Orthorhombic YAgMnO4 from first principles

The starting structure is that of NaYTiO4 (Pbcm), with Ti replaced by Mn, and Na replaced by Ag.

VASP relaxed the atoms and the lattice in PBE+U, with PBE PAW potentials (O, Mn_pv, Y_sv, Ag), a 520 eV cutoff, Gaussian smearing of 0.05 eV, U = 3.9 eV on Mn d and 2×4×4 k-points along the computed cell's own vectors. r2SCAN was run once at that geometry, with no U, from the same starting spins. The spins are collinear and spin–orbit coupling is left out, so no moment has an orbital part. An atom's moment is the part within a sphere round it, so the atoms' moments needn't add up to the cell's. In a test, such moments on V to Ni lay typically 0.2 to 0.4 μB from measured ordered moments. In a test, a search of spin orders like the one below ended with antiparallel spins for three in four known antiferromagnets, and with parallel ones for seven in eight ferromagnets.

Computing times, on virtual CPUs of a shared Intel Xeon server
Method | k-points | Work | Runs | Total CPU time
PBE+U (VASP) | 2×4×4 | 1 cell of 28 atoms, relaxed | 7 | 6.3 h
r2SCAN (VASP) | 2×4×4 | 1 cell of 28 atoms, fixed geometry | 1 | 1.8 h
A total includes any relaxation, mostly from another method's geometry, and further runs for band edges, spin states, other properties or references, whose cells and meshes can differ.

A machine-learned potential finds that the relaxed structure, once disturbed, distorts and gains about 30 meV per atom or more. In a metal, r2SCAN tends to overstate moments. The PBE+U formation energy is against the pure elements, each relaxed by the same method but with no U on Mn. It includes the fitted corrections of Wang et al. (2021) that the Materials Project uses: −0.687 eV for each O and −1.668 eV for each Mn. In a test on known compounds, such values lay typically 0.05 eV per atom from measured enthalpies, and over 0.18 in one case of ten. It doesn't show whether the crystal is stable against other compounds.

Property | Method and value
Net spin moment of the 28-atom cell | PBE+U gives 12.00 μB, r2SCAN gives 12.00 μB
Formation energy | PBE+U gives −2.190 eV/atom
Volume | PBE+U gives 12.57 Å³ per atom

In PBE+U the state given has parallel spins, and no gap or one of under 0.1 eV. Its spins started with sizes of 5 μB on Mn. The crystal was first relaxed from a start with parallel spins, and two other patterns of signs were then tried at that geometry. The first state is the one given. The nearest other had antiparallel spins that cancel, and lay 17 meV per atom of Mn above it. An order that wasn't tried may lie lower. The relaxation kept the symmetry of the atoms and their starting spins. Any distortions of under 0.02 Å were then averaged out.

The crystal is orthorhombic (Pbcm). Its 28-atom cell in fractional coordinates:
a, b, c = 12.504, 5.381, 5.23 Å; α, β, γ = 90°, 90°, 90°
O 0.6079 0.5477 0.25
O 0.3921 0.4523 0.75
O 0.3921 0.0477 0.25
O 0.6079 0.9523 0.75
O 0.9328 0.4447 0.25
O 0.0672 0.5553 0.75
O 0.0672 0.9447 0.25
O 0.9328 0.0553 0.75
O 0.2329 0.75 0.5
O 0.7671 0.25 0
O 0.7671 0.25 0.5
O 0.2329 0.75 0
O 0.7938 0.75 0
O 0.2062 0.25 0.5
O 0.2062 0.25 0
O 0.7938 0.75 0.5
Mn 0.248 0.006 0.25
Mn 0.248 0.494 0.75
Mn 0.752 0.506 0.25
Mn 0.752 0.994 0.75
Y 0.1068 0.9757 0.75
Y 0.8932 0.4757 0.75
Y 0.1068 0.5243 0.25
Y 0.8932 0.0243 0.25
Ag 0.4254 0.0204 0.75
Ag 0.5746 0.5204 0.75
Ag 0.5746 0.9796 0.25
Ag 0.4254 0.4796 0.25

Spin moments in μB, in the same order of atoms:
PBE+U: −0.09 −0.09 −0.09 −0.09 −0.04 −0.04 −0.04 −0.04 −0.04 −0.04 −0.04 −0.04 −0.07 −0.07 −0.07 −0.07 3.21 3.21 3.21 3.21 0.01 0.01 0.01 0.01 −0.05 −0.05 −0.05 −0.05
r2SCAN: 0.05 0.05 0.05 0.05 −0.02 −0.02 −0.02 −0.02 0.02 0.02 0.02 0.02 −0.01 −0.01 −0.01 −0.01 2.87 2.87 2.87 2.87 0.01 0.01 0.01 0.01 −0.01 −0.01 −0.01 −0.01